Relaxed structures: SnGe2SiSe8

In SnGe2SiSe8, one Ge atom in 8 (site 2 of 2) was replaced by Al, Ga or In. All runs used one cell of 48 atoms, in which the atoms and the lattice relaxed.

SnGe2SiSe8 (P2), relaxed in r2SCAN:
{"group": "P2", "cell": {"a": 5.975, "b": 9.681, "c": 5.99, "beta": 90.03}, "sites": [["Ge", "1c", 0.5, 0.2408, 0], ["Ge", "1d", 0.5, 0.9962, 0.5], ["Se", "2e", 0.2387, 0.876, 0.2691], ["Se", "2e", 0.2404, 0.6407, 0.7247], ["Se", "2e", 0.2637, 0.1166, 0.7527], ["Se", "2e", 0.2678, 0.3668, 0.2456], ["Si", "1b", 0, 0.7587, 0.5], ["Sn", "1a", 0, 0.5041, 0]]}

Al substituting for Ge (site 2 of 2) in SnGe2SiSe8 (P2), 1 in 8, spin-polarized, relaxed in r2SCAN:
{"group": "C2", "cell": {"a": 16.781, "b": 19.503, "c": 11.846, "beta": 134.88}, "sites": [["Al", "2a", 0, 0.3682, 0], ["Ge", "2a", 0, 0.8711, 0], ["Ge", "2b", 0, 0.371, 0.5], ["Ge", "2b", 0, 0.8705, 0.5], ["Ge", "4c", 0.2496, 0.7484, 0.2499], ["Ge", "4c", 0.2498, 0.7482, 0.7539], ["Se", "4c", 0.1226, 0.4346, 0.739], ["Se", "4c", 0.1229, 0.3081, 0.5032], ["Se", "4c", 0.1239, 0.9339, 0.2406], ["Se", "4c", 0.124, 0.8092, 0.0044], ["Se", "4c", 0.124, 0.8081, 0.5056], ["Se", "4c", 0.1247, 0.9341, 0.7396], ["Se", "4c", 0.1268, 0.4322, 0.2421], ["Se", "4c", 0.127, 0.3084, 0.0051], ["Se", "4c", 0.1296, 0.6854, 0.7587], ["Se", "4c", 0.1333, 0.6885, 0.2648], ["Se", "4c", 0.1334, 0.1892, 0.2626], ["Se", "4c", 0.1355, 0.1873, 0.7664], ["Se", "4c", 0.1356, 0.0724, 0.5072], ["Se", "4c", 0.1362, 0.5688, 0.0085], ["Se", "4c", 0.138, 0.5712, 0.5093], ["Se", "4c", 0.1393, 0.0703, 0.0105], ["Si", "4c", 0.2466, 0.6284, 0.9969], ["Si", "4c", 0.249, 0.13, 0.4981], ["Sn", "4c", 0.0007, 0.0027, 0.7502], ["Sn", "4c", 0.0047, 0.5004, 0.2519]]}

Al substituting for Ge (site 2 of 2) in SnGe2SiSe8 (P2), 1 in 8, spin-polarized, relaxed in PBEsol:
{"group": "C2", "cell": {"a": 16.305, "b": 19.543, "c": 11.531, "beta": 134.88}, "sites": [["Al", "2a", 0, 0.3694, 0], ["Ge", "2a", 0, 0.8713, 0], ["Ge", "2b", 0, 0.3714, 0.5], ["Ge", "2b", 0, 0.8702, 0.5], ["Ge", "4c", 0.2499, 0.2484, 0.2453], ["Ge", "4c", 0.25, 0.2483, 0.7501], ["Se", "4c", 0.1231, 0.3082, 0.4964], ["Se", "4c", 0.1232, 0.6852, 0.7532], ["Se", "4c", 0.1236, 0.8072, 0.4981], ["Se", "4c", 0.1244, 0.8094, 0.9977], ["Se", "4c", 0.1261, 0.1894, 0.2557], ["Se", "4c", 0.1266, 0.6885, 0.2584], ["Se", "4c", 0.1281, 0.1866, 0.7595], ["Se", "4c", 0.1282, 0.3099, 0.9992], ["Se", "4c", 0.1302, 0.4356, 0.7447], ["Se", "4c", 0.1313, 0.9338, 0.2478], ["Se", "4c", 0.1322, 0.9343, 0.7455], ["Se", "4c", 0.1343, 0.4312, 0.2512], ["Se", "4c", 0.1356, 0.0729, 0.5144], ["Se", "4c", 0.1378, 0.5679, 0.0174], ["Se", "4c", 0.1383, 0.5715, 0.5163], ["Se", "4c", 0.14, 0.0696, 0.0184], ["Si", "4c", 0.2469, 0.6278, 0.9973], ["Si", "4c", 0.2487, 0.1304, 0.4979], ["Sn", "4c", 0.0007, 0.0025, 0.7497], ["Sn", "4c", 0.0047, 0.5003, 0.2519]]}

Ga substituting for Ge (site 2 of 2) in SnGe2SiSe8 (P2), 1 in 8, spin-polarized, relaxed in r2SCAN:
{"group": "C2", "cell": {"a": 16.775, "b": 19.526, "c": 11.843, "beta": 134.88}, "sites": [["Ga", "2b", 0, 0.8667, 0.5], ["Ge", "2a", 0, 0.371, 0], ["Ge", "2a", 0, 0.8707, 0], ["Ge", "2b", 0, 0.3714, 0.5], ["Ge", "4c", 0.249, 0.2485, 0.7498], ["Ge", "4c", 0.2496, 0.2478, 0.2538], ["Se", "4c", 0.1223, 0.9339, 0.2396], ["Se", "4c", 0.1228, 0.808, 0.0029], ["Se", "4c", 0.1239, 0.4342, 0.7404], ["Se", "4c", 0.1241, 0.3094, 0.5048], ["Se", "4c", 0.1246, 0.4342, 0.2401], ["Se", "4c", 0.1249, 0.3088, 0.0069], ["Se", "4c", 0.1273, 0.8071, 0.504], ["Se", "4c", 0.1276, 0.9337, 0.7406], ["Se", "4c", 0.129, 0.1855, 0.2583], ["Se", "4c", 0.1328, 0.1884, 0.7646], ["Se", "4c", 0.1338, 0.6891, 0.7631], ["Se", "4c", 0.1356, 0.5724, 0.0072], ["Se", "4c", 0.1358, 0.0689, 0.5081], ["Se", "4c", 0.1361, 0.6873, 0.2667], ["Se", "4c", 0.1383, 0.0707, 0.0097], ["Se", "4c", 0.1394, 0.5706, 0.5106], ["Si", "4c", 0.2462, 0.1285, 0.4964], ["Si", "4c", 0.2493, 0.63, 0.9985], ["Sn", "4c", 0.0007, 0.503, 0.2505], ["Sn", "4c", 0.0049, 0.0004, 0.7521]]}

Ga substituting for Ge (site 2 of 2) in SnGe2SiSe8 (P2), 1 in 8, spin-polarized, relaxed in PBEsol:
{"group": "C2", "cell": {"a": 16.285, "b": 19.594, "c": 11.518, "beta": 134.88}, "sites": [["Ga", "2b", 0, 0.8686, 0.5], ["Ge", "2a", 0, 0.3705, 0], ["Ge", "2a", 0, 0.8714, 0], ["Ge", "2b", 0, 0.3715, 0.5], ["Ge", "4c", 0.2497, 0.2485, 0.75], ["Ge", "4c", 0.2499, 0.2479, 0.2541], ["Se", "4c", 0.1226, 0.1852, 0.2525], ["Se", "4c", 0.1228, 0.8082, 0.996], ["Se", "4c", 0.1244, 0.3095, 0.4978], ["Se", "4c", 0.1245, 0.3079, 0.999], ["Se", "4c", 0.1262, 0.1884, 0.758], ["Se", "4c", 0.1262, 0.6892, 0.7562], ["Se", "4c", 0.1278, 0.8083, 0.4979], ["Se", "4c", 0.1283, 0.687, 0.2599], ["Se", "4c", 0.13, 0.935, 0.2457], ["Se", "4c", 0.1313, 0.4339, 0.748], ["Se", "4c", 0.1324, 0.4342, 0.2461], ["Se", "4c", 0.1353, 0.9327, 0.7504], ["Se", "4c", 0.1357, 0.5726, 0.015], ["Se", "4c", 0.1377, 0.0682, 0.5174], ["Se", "4c", 0.1389, 0.0711, 0.0169], ["Se", "4c", 0.1398, 0.57, 0.5183], ["Si", "4c", 0.2467, 0.1281, 0.4969], ["Si", "4c", 0.2488, 0.6302, 0.9984], ["Sn", "4c", 0.0009, 0.5026, 0.25], ["Sn", "4c", 0.0049, 0.0005, 0.7518]]}

In substituting for Ge (site 2 of 2) in SnGe2SiSe8 (P2), 1 in 8, spin-polarized, relaxed in r2SCAN:
{"group": "C2", "cell": {"a": 16.779, "b": 19.656, "c": 11.848, "beta": 134.81}, "sites": [["Ge", "2a", 0, 0.3709, 0], ["Ge", "2a", 0, 0.8704, 0], ["Ge", "2b", 0, 0.3711, 0.5], ["Ge", "4c", 0.2447, 0.2463, 0.2523], ["Ge", "4c", 0.2489, 0.248, 0.7498], ["In", "2b", 0, 0.8685, 0.5], ["Se", "4c", 0.1206, 0.9341, 0.238], ["Se", "4c", 0.1229, 0.4334, 0.7406], ["Se", "4c", 0.123, 0.8074, 0.004], ["Se", "4c", 0.124, 0.3079, 0.0071], ["Se", "4c", 0.1241, 0.4349, 0.2383], ["Se", "4c", 0.1244, 0.3092, 0.5057], ["Se", "4c", 0.1252, 0.1827, 0.2563], ["Se", "4c", 0.1333, 0.0672, 0.5052], ["Se", "4c", 0.1336, 0.5743, 0.0027], ["Se", "4c", 0.1339, 0.1885, 0.7671], ["Se", "4c", 0.1345, 0.6905, 0.7601], ["Se", "4c", 0.1378, 0.937, 0.7625], ["Se", "4c", 0.138, 0.6858, 0.2688], ["Se", "4c", 0.1388, 0.8054, 0.5071], ["Se", "4c", 0.1398, 0.0735, 0.0147], ["Se", "4c", 0.1411, 0.5698, 0.5121], ["Si", "4c", 0.2439, 0.1269, 0.4948], ["Si", "4c", 0.2478, 0.6314, 0.9948], ["Sn", "4c", 0.0017, 0.5031, 0.2518], ["Sn", "4c", 0.0085, 0.0022, 0.7597]]}

In substituting for Ge (site 2 of 2) in SnGe2SiSe8 (P2), 1 in 8, spin-polarized, relaxed in PBEsol:
{"group": "C2", "cell": {"a": 16.289, "b": 19.74, "c": 11.51, "beta": 134.89}, "sites": [["Ge", "2a", 0, 0.8713, 0], ["Ge", "2b", 0, 0.3707, 0.5], ["Ge", "2b", 0, 0.8708, 0.5], ["Ge", "4c", 0.245, 0.7466, 0.7528], ["Ge", "4c", 0.2494, 0.7479, 0.25], ["In", "2a", 0, 0.3695, 0], ["Se", "4c", 0.119, 0.6828, 0.7513], ["Se", "4c", 0.1225, 0.3073, 0.4961], ["Se", "4c", 0.1237, 0.8074, 0.4996], ["Se", "4c", 0.1251, 0.8097, 0.999], ["Se", "4c", 0.1263, 0.6886, 0.259], ["Se", "4c", 0.1275, 0.1905, 0.2539], ["Se", "4c", 0.1284, 0.4345, 0.7451], ["Se", "4c", 0.1297, 0.1855, 0.7608], ["Se", "4c", 0.1305, 0.9327, 0.2496], ["Se", "4c", 0.1321, 0.9354, 0.7445], ["Se", "4c", 0.1346, 0.0746, 0.5119], ["Se", "4c", 0.1366, 0.5662, 0.0158], ["Se", "4c", 0.1389, 0.3062, 0.9998], ["Se", "4c", 0.1402, 0.5736, 0.5216], ["Se", "4c", 0.1405, 0.0696, 0.0192], ["Se", "4c", 0.1455, 0.4365, 0.2712], ["Si", "4c", 0.2453, 0.6265, 0.9959], ["Si", "4c", 0.2483, 0.1316, 0.4959], ["Sn", "4c", 0.0014, 0.0029, 0.7506], ["Sn", "4c", 0.0078, 0.5021, 0.2586]]}
